Relaxed structures: CdZn2S2Se

Films of CdZn2S2Se with (11-20) faces were cut to different thicknesses. Each has the bulk's composition, and bare surfaces. Indices refer to the conventional cell of the ordered crystal (R3m). The in-plane lattice was held at the bulk's, and all atoms relaxed.

CdZn2S2Se (R3m), relaxed in HSE06 (our DFT code):
{"group": "R3m", "cell": {"a": 3.98, "c": 29.824}, "sites": [["Cd", "3a", 0, 0, 0.5506], ["S", "3a", 0, 0, 0.4658], ["S", "3a", 0, 0, 0.6963], ["Se", "3a", 0, 0, 0.9233], ["Zn", "3a", 0, 0, 0.0058], ["Zn", "3a", 0, 0, 0.775]]}

CdZn2S2Se (R3m), relaxed in LDA (SIESTA):
{"group": "R3m", "cell": {"a": 3.904, "c": 29.406}, "sites": [["Cd", "3a", 0, 0, 0.4503], ["S", "3a", 0, 0, 0.3036], ["S", "3a", 0, 0, 0.5345], ["Se", "3a", 0, 0, 0.0763], ["Zn", "3a", 0, 0, 0.2249], ["Zn", "3a", 0, 0, 0.9936]]}

The (11-20) surface of CdZn2S2Se (R3m), 3.9 Å film, relaxed in HSE06 (our DFT code):
12
Lattice="10.2115 -0.0072 0 -1.5457 6.7163 0 0 0 14.9628" pbc="T T F"
Se 7.293 2.906 6.079
S 0.658 1.316 6.486
S 2.709 6.694 6.523
Zn 9.457 2.981 7.114
Cd 6.527 0.703 7.175
Zn 2.809 1.608 7.159
Cd 5.754 4.062 7.788
Zn 2.036 4.966 7.804
Zn 8.684 6.339 7.849
S 3.482 3.336 8.44
S -0.115 4.674 8.477
Se 6.52 6.264 8.884

The (11-20) surface of CdZn2S2Se (R3m), 3.9 Å film, relaxed in PBEsol (our DFT code):
12
Lattice="10.1054 0 0 -1.525 6.6261 0 0 0 14.9628" pbc="T T F"
Se 7.232 2.856 6.063
S 0.652 1.299 6.476
S 2.681 6.617 6.513
Zn 9.361 2.952 7.123
Cd 6.459 0.692 7.209
Zn 2.773 1.596 7.176
Cd 5.696 4.005 7.754
Zn 2.01 4.909 7.786
Zn 8.599 6.265 7.84
S 3.444 3.304 8.45
S -0.11 4.612 8.487
Se 6.469 6.169 8.9

The (11-20) surface of CdZn2S2Se (R3m), 3.9 Å film, relaxed in r2SCAN (our DFT code):
12
Lattice="10.1866 0.003 0 -1.5353 6.6709 0 0 0 14.9628" pbc="T T F"
Se 7.293 2.896 6.065
S 0.658 1.307 6.491
S 2.703 6.653 6.527
Zn 9.437 2.972 7.114
Cd 6.511 0.708 7.192
Zn 2.794 1.596 7.169
Cd 5.744 4.043 7.771
Zn 2.027 4.932 7.794
Zn 8.669 6.307 7.849
S 3.47 3.317 8.435
S -0.11 4.642 8.472
Se 6.525 6.231 8.898

The (11-20) surface of CdZn2S2Se (R3m), 3.9 Å film, relaxed in r2SCAN+D4 (our DFT code):
12
Lattice="10.1491 0.0038 0 -1.5291 6.6441 0 0 0 14.9628" pbc="T T F"
Se 7.262 2.904 6.056
S 0.654 1.299 6.478
S 2.696 6.608 6.513
Zn 9.402 2.965 7.111
Cd 6.488 0.713 7.182
Zn 2.788 1.579 7.163
Cd 5.723 4.035 7.781
Zn 2.023 4.902 7.8
Zn 8.637 6.287 7.852
S 3.461 3.286 8.45
S -0.111 4.621 8.485
Se 6.497 6.226 8.906

The (11-20) surface of CdZn2S2Se (R3m), 3.9 Å film, relaxed in LDA (SIESTA):
12
Lattice="10.0575 0.0018 0 -1.5166 6.5896 0 0 0 14.9628" pbc="T T F"
Se 7.195 2.858 6.065
S 0.655 1.292 6.427
S 2.67 6.572 6.464
Cd 6.409 0.692 7.206
Zn 2.766 1.591 7.183
Zn 9.327 2.926 7.165
Cd 5.651 3.987 7.757
Zn 2.008 4.886 7.78
Zn 8.569 6.221 7.798
S 3.428 3.277 8.499
S -0.104 4.586 8.536
Se 6.436 6.153 8.898

The (11-20) surface of CdZn2S2Se (R3m), 5.9 Å film, relaxed in HSE06 (our DFT code):
18
Lattice="10.2115 -0.0072 0 -1.5457 6.7163 0 0 0 16.9256" pbc="T T F"
Se 7.213 3.076 6.117
S 0.619 1.258 6.477
S 2.605 6.483 6.476
Cd 6.413 0.704 6.645
Zn 2.81 1.547 6.941
Zn 9.481 3.026 6.895
Zn 0.174 0.058 8.463
S 3.516 3.182 8.463
Cd 6.113 3.695 8.463
S -0.124 4.674 8.463
Zn 2.244 5.25 8.463
Se 6.394 6.299 8.463
Zn 2.81 1.547 9.984
Zn 9.481 3.026 10.03
Cd 6.413 0.704 10.28
S 0.619 1.258 10.449
S 2.605 6.483 10.45
Se 7.213 3.076 10.809

The (11-20) surface of CdZn2S2Se (R3m), 5.9 Å film, relaxed in PBEsol (our DFT code):
18
Lattice="10.1054 0 0 -1.525 6.6261 0 0 0 16.9256" pbc="T T F"
Se 7.15 3.06 6.124
S 0.611 1.23 6.481
S 2.575 6.39 6.485
Cd 6.333 0.721 6.704
Zn 9.381 2.98 6.944
Zn 2.773 1.517 6.992
Zn 0.187 0.069 8.463
S 3.482 3.158 8.463
Cd 6.055 3.619 8.463
S -0.109 4.625 8.463
Zn 2.224 5.195 8.463
Se 6.354 6.205 8.463
Zn 2.773 1.517 9.934
Zn 9.381 2.98 9.982
Cd 6.333 0.721 10.221
S 0.611 1.23 10.445
S 2.575 6.39 10.44
Se 7.15 3.06 10.801

The (11-20) surface of CdZn2S2Se (R3m), 5.9 Å film, relaxed in r2SCAN (our DFT code):
18
Lattice="10.1866 0.003 0 -1.5353 6.6709 0 0 0 16.9256" pbc="T T F"
Se 7.215 3.077 6.113
S 0.621 1.25 6.483
S 2.594 6.437 6.484
Cd 6.389 0.716 6.664
Zn 9.458 3.01 6.921
Zn 2.796 1.529 6.971
Zn 0.18 0.062 8.463
S 3.507 3.168 8.463
Cd 6.108 3.663 8.463
S -0.115 4.648 8.463
Zn 2.238 5.218 8.463
Se 6.402 6.266 8.463
Zn 2.796 1.529 9.955
Zn 9.458 3.01 10.005
Cd 6.389 0.716 10.262
S 0.621 1.25 10.442
S 2.594 6.437 10.442
Se 7.215 3.077 10.813

The (11-20) surface of CdZn2S2Se (R3m), 5.9 Å film, relaxed in r2SCAN+D4 (our DFT code):
18
Lattice="10.1491 0.0038 0 -1.5291 6.6441 0 0 0 16.9256" pbc="T T F"
Se 7.183 3.079 6.109
S 0.615 1.242 6.48
S 2.587 6.397 6.481
Cd 6.367 0.717 6.659
Zn 9.423 3.004 6.918
Zn 2.788 1.517 6.968
Zn 0.181 0.065 8.463
S 3.498 3.148 8.463
Cd 6.087 3.65 8.463
S -0.113 4.632 8.463
Zn 2.235 5.192 8.463
Se 6.378 6.249 8.463
Zn 2.788 1.517 9.957
Zn 9.423 3.004 10.007
Cd 6.367 0.717 10.266
S 0.615 1.242 10.446
S 2.587 6.397 10.445
Se 7.183 3.079 10.817

The (11-20) surface of CdZn2S2Se (R3m), 5.9 Å film, relaxed in LDA (SIESTA):
18
Lattice="10.0575 0.0018 0 -1.5166 6.5896 0 0 0 16.9256" pbc="T T F"
Se 7.099 3.066 6.125
S 0.604 1.195 6.463
S 2.556 6.335 6.47
Cd 6.278 0.728 6.724
Zn 2.762 1.516 6.995
Zn 9.345 2.957 6.957
Zn 0.202 0.077 8.463
S 3.491 3.146 8.463
Cd 6.042 3.602 8.463
S -0.092 4.604 8.463
Zn 2.237 5.173 8.463
Se 6.322 6.184 8.463
Zn 2.762 1.516 9.931
Zn 9.345 2.957 9.969
Cd 6.278 0.728 10.201
S 0.604 1.195 10.462
S 2.556 6.335 10.456
Se 7.099 3.066 10.8

The (11-20) surface of CdZn2S2Se (R3m), 7.9 Å film, relaxed in HSE06 (our DFT code):
24
Lattice="10.2115 -0.0072 0 -1.5457 6.7163 0 0 0 18.8884" pbc="T T F"
Se 7.256 3.018 5.979
S 0.597 1.267 6.491
S 2.596 6.528 6.495
Cd 6.419 0.713 6.716
Zn 2.765 1.54 7.047
Zn 9.443 3.013 6.985
Cd 5.971 3.708 8.16
Zn 0.167 0.007 8.391
Zn 2.209 5.231 8.383
S 3.458 3.186 8.497
S -0.128 4.664 8.503
Se 6.395 6.263 8.476
S 0.645 1.306 10.386
Se 7.168 2.905 10.412
S 2.686 6.545 10.392
Zn 2.982 1.873 10.506
Zn -0.606 3.365 10.498
Cd 6.744 0.35 10.728
Zn 1.992 4.898 11.841
Zn 8.67 6.371 11.904
Cd 5.646 4.071 12.172
S 3.369 3.17 12.393
S -0.176 4.625 12.398
Se 6.483 6.377 12.909

The (11-20) surface of CdZn2S2Se (R3m), 7.9 Å film, relaxed in PBEsol (our DFT code):
24
Lattice="10.1054 0 0 -1.525 6.6261 0 0 0 18.8884" pbc="T T F"
Se 7.199 2.994 5.986
S 0.582 1.235 6.514
S 2.57 6.438 6.525
Cd 6.341 0.737 6.801
Zn 9.342 2.97 7.037
Zn 2.721 1.507 7.104
Cd 5.909 3.644 8.154
Zn 0.176 0.013 8.418
Zn 2.191 5.175 8.407
S 3.421 3.155 8.508
S -0.114 4.609 8.515
Se 6.348 6.174 8.506
S 0.648 1.296 10.374
Se 7.11 2.861 10.382
S 2.659 6.468 10.38
Zn 2.954 1.862 10.481
Zn -0.587 3.327 10.471
Cd 6.671 0.331 10.734
Zn 1.958 4.82 11.784
Zn 8.58 6.283 11.852
Cd 5.578 4.05 12.088
S 3.333 3.125 12.363
S -0.181 4.548 12.375
Se 6.436 6.307 12.903

The (11-20) surface of CdZn2S2Se (R3m), 7.9 Å film, relaxed in r2SCAN (our DFT code):
24
Lattice="10.1866 0.003 0 -1.5353 6.6709 0 0 0 18.8884" pbc="T T F"
Se 7.261 3.016 5.973
S 0.595 1.256 6.508
S 2.588 6.484 6.514
Cd 6.397 0.729 6.748
Zn 9.421 2.998 7.009
Zn 2.747 1.521 7.079
Cd 5.959 3.679 8.152
Zn 0.172 0.01 8.405
Zn 2.203 5.201 8.395
S 3.446 3.17 8.501
S -0.119 4.636 8.505
Se 6.4 6.228 8.488
S 0.649 1.301 10.383
Se 7.168 2.893 10.401
S 2.678 6.506 10.387
Zn 2.971 1.866 10.494
Zn -0.596 3.346 10.483
Cd 6.727 0.343 10.737
Zn 1.98 4.857 11.809
Zn 8.653 6.334 11.88
Cd 5.629 4.065 12.141
S 3.356 3.148 12.375
S -0.173 4.592 12.38
Se 6.494 6.352 12.915

The (11-20) surface of CdZn2S2Se (R3m), 7.9 Å film, relaxed in r2SCAN+D4 (our DFT code):
24
Lattice="10.1491 0.0038 0 -1.5291 6.6441 0 0 0 18.8884" pbc="T T F"
Se 7.232 3.017 5.97
S 0.589 1.247 6.506
S 2.582 6.447 6.512
Cd 6.376 0.731 6.75
Zn 9.385 2.991 7.012
Zn 2.738 1.509 7.081
Cd 5.935 3.667 8.15
Zn 0.173 0.011 8.408
Zn 2.199 5.177 8.397
S 3.434 3.152 8.505
S -0.117 4.619 8.51
Se 6.376 6.21 8.495
S 0.648 1.297 10.378
Se 7.141 2.888 10.394
S 2.67 6.474 10.383
Zn 2.963 1.855 10.491
Zn -0.592 3.333 10.481
Cd 6.699 0.345 10.738
Zn 1.973 4.831 11.808
Zn 8.621 6.313 11.877
Cd 5.611 4.053 12.139
S 3.346 3.125 12.376
S -0.175 4.569 12.382
Se 6.467 6.339 12.918

The (11-20) surface of CdZn2S2Se (R3m), 7.9 Å film, relaxed in LDA (SIESTA):
24
Lattice="10.0575 0.0018 0 -1.5166 6.5896 0 0 0 18.8884" pbc="T T F"
Se 7.155 2.99 5.991
S 0.571 1.208 6.482
S 2.55 6.391 6.504
Cd 6.284 0.744 6.844
Zn 2.699 1.499 7.124
Zn 9.299 2.937 7.078
Cd 5.88 3.629 8.154
Zn 0.192 0.019 8.401
Zn 2.199 5.156 8.403
S 3.42 3.143 8.526
S -0.098 4.588 8.54
Se 6.319 6.147 8.525
S 0.66 1.293 10.348
Se 7.078 2.852 10.364
S 2.661 6.438 10.363
Zn 2.957 1.861 10.486
Zn -0.567 3.314 10.487
Cd 6.639 0.334 10.734
Zn 1.94 4.793 11.764
Zn 8.541 6.232 11.811
Cd 5.525 4.039 12.044
S 3.309 3.096 12.384
S -0.187 4.503 12.406
Se 6.397 6.285 12.897

The (11-20) surface of CdZn2S2Se (R3m), 9.8 Å film, relaxed in HSE06 (our DFT code):
30
Lattice="10.2115 -0.0072 0 -1.5457 6.7163 0 0 0 20.8512" pbc="T T F"
Se 7.236 3.039 5.96
S 0.593 1.272 6.515
S 2.568 6.509 6.512
Cd 6.387 0.716 6.594
Zn 2.761 1.541 7.048
Zn 9.421 3.01 6.965
Cd 5.993 3.683 8.196
Se 6.408 6.248 8.299
Zn 0.168 0.03 8.443
Zn 2.182 5.228 8.43
S 3.465 3.193 8.495
S -0.15 4.668 8.488
Cd 6.644 0.3 10.426
S 0.653 1.305 10.426
Zn 2.973 1.874 10.426
Se 7.183 2.877 10.426
Zn -0.586 3.365 10.426
S 2.605 6.498 10.426
Zn 0.168 0.03 12.408
S 3.465 3.193 12.357
S -0.15 4.668 12.363
Zn 2.182 5.228 12.421
Se 6.408 6.248 12.552
Cd 5.993 3.683 12.655
Zn 2.761 1.541 13.803
Zn 9.421 3.01 13.886
Cd 6.387 0.716 14.257
S 0.593 1.272 14.336
S 2.568 6.509 14.339
Se 7.236 3.039 14.892

The (11-20) surface of CdZn2S2Se (R3m), 9.8 Å film, relaxed in PBEsol (our DFT code):
30
Lattice="10.1054 0 0 -1.525 6.6261 0 0 0 20.8512" pbc="T T F"
Se 7.174 3.022 5.987
S 0.581 1.244 6.547
S 2.535 6.417 6.552
Cd 6.301 0.743 6.685
Zn 9.317 2.966 7.034
Zn 2.719 1.511 7.124
Cd 5.931 3.618 8.215
Se 6.365 6.162 8.322
Zn 0.18 0.035 8.474
S 3.429 3.162 8.525
S -0.139 4.611 8.517
Zn 2.161 5.166 8.46
Cd 6.575 0.285 10.426
S 0.656 1.291 10.426
Zn 2.947 1.853 10.426
Se 7.123 2.843 10.426
Zn -0.568 3.319 10.426
S 2.579 6.415 10.426
S 3.429 3.162 12.327
S -0.139 4.611 12.334
Zn 0.18 0.035 12.377
Zn 2.161 5.166 12.391
Se 6.365 6.162 12.529
Cd 5.931 3.618 12.636
Zn 2.719 1.511 13.728
Zn 9.317 2.966 13.817
Cd 6.301 0.743 14.166
S 0.581 1.244 14.304
S 2.535 6.417 14.299
Se 7.174 3.022 14.864

The (11-20) surface of CdZn2S2Se (R3m), 9.8 Å film, relaxed in r2SCAN (our DFT code):
30
Lattice="10.1866 0.003 0 -1.5353 6.6709 0 0 0 20.8512" pbc="T T F"
Se 7.241 3.039 5.962
S 0.595 1.265 6.536
S 2.559 6.465 6.538
Cd 6.363 0.733 6.626
Zn 9.398 2.995 6.998
Zn 2.746 1.525 7.09
Cd 5.982 3.654 8.197
Se 6.416 6.216 8.307
Zn 2.173 5.195 8.446
Zn 0.175 0.033 8.457
S 3.454 3.178 8.509
S -0.143 4.638 8.501
Cd 6.622 0.292 10.426
S 0.655 1.299 10.426
Zn 2.961 1.865 10.426
Se 7.18 2.868 10.426
Zn -0.58 3.342 10.426
S 2.593 6.456 10.426
S 3.454 3.178 12.342
S -0.143 4.638 12.35
Zn 0.175 0.033 12.394
Zn 2.173 5.195 12.405
Se 6.416 6.216 12.544
Cd 5.982 3.654 12.654
Zn 2.746 1.525 13.762
Zn 9.398 2.995 13.853
Cd 6.363 0.733 14.225
S 0.595 1.265 14.316
S 2.559 6.465 14.314
Se 7.241 3.039 14.889

The (11-20) surface of CdZn2S2Se (R3m), 9.8 Å film, relaxed in r2SCAN+D4 (our DFT code):
30
Lattice="10.1491 0.0038 0 -1.5291 6.6441 0 0 0 20.8512" pbc="T T F"
Se 7.211 3.039 5.962
S 0.59 1.256 6.538
S 2.552 6.428 6.541
Cd 6.341 0.734 6.63
Zn 9.362 2.988 7.003
Zn 2.737 1.514 7.095
Cd 5.96 3.64 8.202
Se 6.394 6.197 8.315
Zn 0.176 0.034 8.464
S 3.443 3.162 8.516
S -0.142 4.62 8.508
Zn 2.168 5.17 8.452
Cd 6.592 0.292 10.426
S 0.654 1.295 10.426
Zn 2.952 1.856 10.426
Se 7.153 2.861 10.426
Zn -0.577 3.328 10.426
S 2.582 6.427 10.426
S 3.443 3.162 12.336
S -0.142 4.62 12.343
Zn 0.176 0.034 12.387
Zn 2.168 5.17 12.4
Se 6.394 6.197 12.536
Cd 5.96 3.64 12.65
Zn 2.737 1.514 13.756
Zn 9.362 2.988 13.848
Cd 6.341 0.734 14.221
S 0.59 1.256 14.313
S 2.552 6.428 14.311
Se 7.211 3.039 14.889

The (11-20) surface of CdZn2S2Se (R3m), 9.8 Å film, relaxed in LDA (SIESTA):
30
Lattice="10.0575 0.0018 0 -1.5166 6.5896 0 0 0 20.8512" pbc="T T F"
Se 7.118 3.017 6.001
S 0.566 1.209 6.536
S 2.51 6.363 6.544
Cd 6.239 0.746 6.734
Zn 2.695 1.502 7.147
Zn 9.266 2.931 7.068
Cd 5.91 3.6 8.234
Se 6.337 6.135 8.338
Zn 0.194 0.044 8.487
S 3.432 3.153 8.533
S -0.127 4.591 8.525
Zn 2.164 5.141 8.468
Cd 6.538 0.281 10.426
S 0.671 1.295 10.426
Zn 2.954 1.861 10.426
Se 7.101 2.826 10.426
Zn -0.54 3.316 10.426
S 2.572 6.386 10.426
S 3.432 3.153 12.318
S -0.127 4.591 12.327
Zn 0.194 0.044 12.365
Zn 2.164 5.141 12.383
Se 6.337 6.135 12.513
Cd 5.91 3.6 12.618
Zn 2.695 1.502 13.705
Zn 9.266 2.931 13.783
Cd 6.239 0.746 14.117
S 0.566 1.209 14.316
S 2.51 6.363 14.307
Se 7.118 3.017 14.85
